Relaxed structures: RuCo2PtAl4

The outermost plane of Al on both faces of a (11-20) film of RuCo2PtAl4 was replaced by Si, Ga or Ge. The film has 32 atoms in its cell. They relaxed, at the in-plane lattice that an earlier step gave it.

A (11-20) film of RuCo2PtAl4, about 8 Å thick ({110} on the underlying cubic axes), relaxed in PBEsol:
32
Lattice="7.1682 0 0 -2.3827 6.7499 0 0 0 19.1991" pbc="T T F"
Al 5.971 0.816 6.374
Al 3.533 2.537 6.434
Al 1.252 4.213 6.434
Al -1.186 5.934 6.374
Ru 3.584 0 6.547
Pt -1.191 3.375 6.547
Co 1.172 1.672 6.626
Co 3.613 5.077 6.626
Pt 0 0 8.605
Al 2.439 0.855 8.561
Co 4.811 1.679 8.586
Al 0.042 2.554 8.552
Ru 2.393 3.375 8.582
Al 4.744 4.196 8.552
Co -0.026 5.071 8.586
Al 2.346 5.895 8.561
Ru 3.584 0 10.617
Al 5.935 0.821 10.647
Co 1.166 1.696 10.613
Al 3.538 2.52 10.638
Pt -1.191 3.375 10.594
Al 1.248 4.23 10.638
Co 3.62 5.054 10.613
Al -1.15 5.929 10.647
Co 4.805 1.703 12.573
Co -0.019 5.047 12.573
Pt 0 0 12.652
Ru 2.393 3.375 12.652
Al 2.444 0.838 12.765
Al 0.006 2.559 12.825
Al 4.78 4.191 12.825
Al 2.342 5.912 12.765

A (11-20) film of RuCo2PtAl4, about 8 Å thick ({110} on the underlying cubic axes), relaxed in r2SCAN:
32
Lattice="7.1682 0 0 -2.3827 6.7499 0 0 0 19.1991" pbc="T T F"
Al 5.971 0.816 6.383
Al 3.528 2.541 6.439
Al 1.257 4.209 6.439
Al -1.186 5.934 6.383
Ru 3.584 0 6.529
Pt -1.191 3.375 6.544
Co 1.168 1.678 6.613
Co 3.617 5.072 6.613
Al 2.44 0.855 8.544
Al 0.047 2.552 8.544
Al 4.739 4.198 8.544
Al 2.345 5.895 8.544
Pt 0 0 8.617
Co 4.807 1.678 8.584
Ru 2.393 3.375 8.593
Co -0.021 5.072 8.584
Ru 3.584 0 10.606
Co 1.17 1.697 10.615
Pt -1.191 3.375 10.582
Co 3.615 5.053 10.615
Al 5.93 0.823 10.656
Al 3.537 2.52 10.655
Al 1.249 4.23 10.655
Al -1.145 5.927 10.656
Co 4.809 1.697 12.586
Co -0.023 5.053 12.586
Pt 0 0 12.655
Ru 2.393 3.375 12.67
Al 2.448 0.834 12.76
Al 0.006 2.559 12.816
Al 4.78 4.191 12.816
Al 2.337 5.915 12.76

A (11-20) film of RuCo2PtAl4, about 8 Å thick ({110} on the underlying cubic axes), with Si for the outermost Al, spin-polarized, relaxed in PBEsol:
32
Lattice="7.1682 0 0 -2.3827 6.7499 0 0 0 19.4534" pbc="T T F"
Si 5.963 0.797 6.593
Pt -1.191 3.375 6.631
Si -1.177 5.953 6.593
Ru 3.584 0 6.67
Co 1.17 1.678 6.743
Si 3.54 2.505 6.694
Si 1.246 4.245 6.694
Co 3.616 5.072 6.743
Co 4.802 1.66 8.649
Co -0.017 5.09 8.649
Pt 0 0 8.722
Al 2.437 0.853 8.7
Al 0.031 2.56 8.671
Ru 2.393 3.375 8.663
Al 4.755 4.19 8.671
Al 2.348 5.897 8.7
Pt -1.191 3.375 10.731
Ru 3.584 0 10.791
Al 5.946 0.815 10.782
Co 1.174 1.715 10.805
Al 3.54 2.522 10.754
Al 1.246 4.228 10.754
Co 3.611 5.035 10.805
Al -1.161 5.935 10.782
Co 4.807 1.697 12.71
Co -0.022 5.053 12.71
Pt 0 0 12.823
Si 2.437 0.87 12.76
Ru 2.393 3.375 12.783
Si 2.348 5.88 12.76
Si 0.014 2.578 12.86
Si 4.771 4.172 12.86

A (11-20) film of RuCo2PtAl4, about 8 Å thick ({110} on the underlying cubic axes), with Si for the outermost Al, spin-polarized, relaxed in r2SCAN (doubtful):
32
Lattice="7.1682 0 0 -2.3827 6.7499 0 0 0 19.4534" pbc="T T F"
Ru 3.584 0 6.603
Si 5.93 0.832 6.624
Pt -1.191 3.375 6.629
Si -1.144 5.918 6.624
Co 1.152 1.668 6.652
Si 3.572 2.482 6.715
Si 1.214 4.268 6.715
Co 3.633 5.082 6.652
Co 4.787 1.662 8.645
Ru 2.393 3.375 8.639
Co -0.001 5.088 8.645
Pt 0 0 8.701
Al 2.445 0.847 8.681
Al 0.034 2.556 8.678
Al 4.751 4.194 8.678
Al 2.34 5.902 8.681
Ru 3.584 0 10.815
Al 5.943 0.819 10.776
Co 1.19 1.713 10.809
Al 3.531 2.528 10.772
Pt -1.191 3.375 10.752
Al 1.254 4.222 10.772
Co 3.595 5.037 10.809
Al -1.157 5.93 10.776
Si 2.405 0.893 12.739
Si 2.381 5.857 12.739
Pt 0 0 12.824
Co 4.825 1.707 12.801
Si 0.047 2.543 12.829
Si 4.739 4.207 12.829
Co -0.039 5.043 12.801
Ru 2.393 3.375 12.85

A (11-20) film of RuCo2PtAl4, about 8 Å thick ({110} on the underlying cubic axes), with Ga for the outermost Al, relaxed in PBEsol:
32
Lattice="7.1682 0 0 -2.3827 6.7499 0 0 0 19.4534" pbc="T T F"
Ga 5.981 0.8 6.418
Ga -1.195 5.95 6.418
Ga 3.515 2.541 6.496
Ga 1.271 4.209 6.496
Ru 3.584 0 6.684
Pt -1.191 3.375 6.681
Co 1.163 1.672 6.756
Co 3.622 5.078 6.756
Pt 0 0 8.743
Al 2.436 0.854 8.707
Co 4.809 1.676 8.701
Al 0.042 2.551 8.692
Ru 2.393 3.375 8.703
Al 4.744 4.199 8.692
Co -0.023 5.074 8.701
Al 2.349 5.896 8.707
Al 3.54 2.521 10.747
Pt -1.191 3.375 10.71
Al 1.245 4.229 10.747
Ru 3.584 0 10.75
Al 5.935 0.824 10.761
Co 1.168 1.699 10.752
Co 3.617 5.051 10.752
Al -1.15 5.926 10.761
Co 4.814 1.703 12.697
Co -0.028 5.047 12.697
Pt 0 0 12.772
Ru 2.393 3.375 12.769
Ga 2.462 0.834 12.957
Ga -0.004 2.575 13.035
Ga 4.789 4.175 13.035
Ga 2.323 5.916 12.957

A (11-20) film of RuCo2PtAl4, about 8 Å thick ({110} on the underlying cubic axes), with Ga for the outermost Al, relaxed in r2SCAN:
32
Lattice="7.1682 0 0 -2.3827 6.7499 0 0 0 19.4534" pbc="T T F"
Ga 5.983 0.797 6.411
Ga -1.198 5.953 6.411
Ga 3.506 2.546 6.488
Ga 1.28 4.203 6.488
Ru 3.584 0 6.67
Co 1.159 1.677 6.747
Pt -1.191 3.375 6.679
Co 3.626 5.073 6.747
Al 2.438 0.855 8.693
Co 4.805 1.676 8.699
Al 0.047 2.549 8.687
Ru 2.393 3.375 8.715
Al 4.738 4.201 8.687
Co -0.019 5.074 8.699
Al 2.348 5.895 8.693
Pt 0 0 8.755
Ru 3.584 0 10.738
Pt -1.191 3.375 10.699
Al 5.93 0.826 10.767
Co 1.172 1.699 10.754
Al 3.539 2.52 10.761
Al 1.246 4.23 10.761
Co 3.613 5.051 10.754
Al -1.144 5.924 10.767
Co 4.818 1.698 12.706
Co -0.032 5.052 12.706
Pt 0 0 12.774
Ru 2.393 3.375 12.784
Ga 2.471 0.829 12.966
Ga -0.006 2.578 13.042
Ga 4.792 4.172 13.042
Ga 2.314 5.921 12.966

A (11-20) film of RuCo2PtAl4, about 8 Å thick ({110} on the underlying cubic axes), with Ge for the outermost Al, relaxed in PBEsol:
32
Lattice="7.1682 0 0 -2.3827 6.7499 0 0 0 19.4534" pbc="T T F"
Ge 5.99 0.771 6.38
Ge -1.205 5.979 6.38
Ge 3.508 2.527 6.549
Ge 1.278 4.223 6.549
Ru 3.584 0 6.663
Co 1.132 1.709 6.746
Pt -1.191 3.375 6.67
Co 3.653 5.041 6.746
Pt 0 0 8.705
Al 2.433 0.853 8.706
Co 4.799 1.671 8.657
Al 0.033 2.555 8.714
Ru 2.393 3.375 8.68
Al 4.753 4.195 8.714
Co -0.014 5.079 8.657
Al 2.353 5.897 8.706
Al 5.944 0.82 10.739
Al 3.544 2.522 10.747
Pt -1.191 3.375 10.749
Al 1.242 4.228 10.747
Al -1.159 5.93 10.739
Ru 3.584 0 10.773
Co 1.178 1.704 10.796
Co 3.608 5.046 10.796
Co 4.845 1.666 12.708
Co -0.059 5.084 12.708
Pt 0 0 12.783
Ru 2.393 3.375 12.791
Ge 2.469 0.848 12.904
Ge 2.316 5.902 12.904
Ge -0.013 2.604 13.073
Ge 4.799 4.146 13.073

A (11-20) film of RuCo2PtAl4, about 8 Å thick ({110} on the underlying cubic axes), with Ge for the outermost Al, relaxed in r2SCAN:
32
Lattice="7.1682 0 0 -2.3827 6.7499 0 0 0 19.4534" pbc="T T F"
Ge 6.005 0.761 6.342
Ge -1.219 5.989 6.342
Ge 3.497 2.535 6.536
Ge 1.289 4.215 6.536
Ru 3.584 0 6.651
Co 1.133 1.718 6.743
Pt -1.191 3.375 6.685
Co 3.652 5.032 6.743
Pt 0 0 8.702
Al 2.435 0.853 8.699
Co 4.797 1.672 8.656
Al 0.037 2.554 8.72
Ru 2.393 3.375 8.688
Al 4.749 4.196 8.72
Co -0.011 5.078 8.656
Al 2.351 5.897 8.699
Al 5.94 0.821 10.733
Al -1.155 5.929 10.733
Ru 3.584 0 10.766
Co 1.18 1.703 10.797
Al 3.542 2.522 10.755
Pt -1.191 3.375 10.751
Al 1.243 4.228 10.755
Co 3.605 5.047 10.797
Co 4.844 1.657 12.71
Co -0.058 5.093 12.71
Pt 0 0 12.769
Ru 2.393 3.375 12.803
Ge 2.48 0.84 12.917
Ge 2.305 5.91 12.917
Ge -0.028 2.614 13.112
Ge 4.813 4.136 13.112
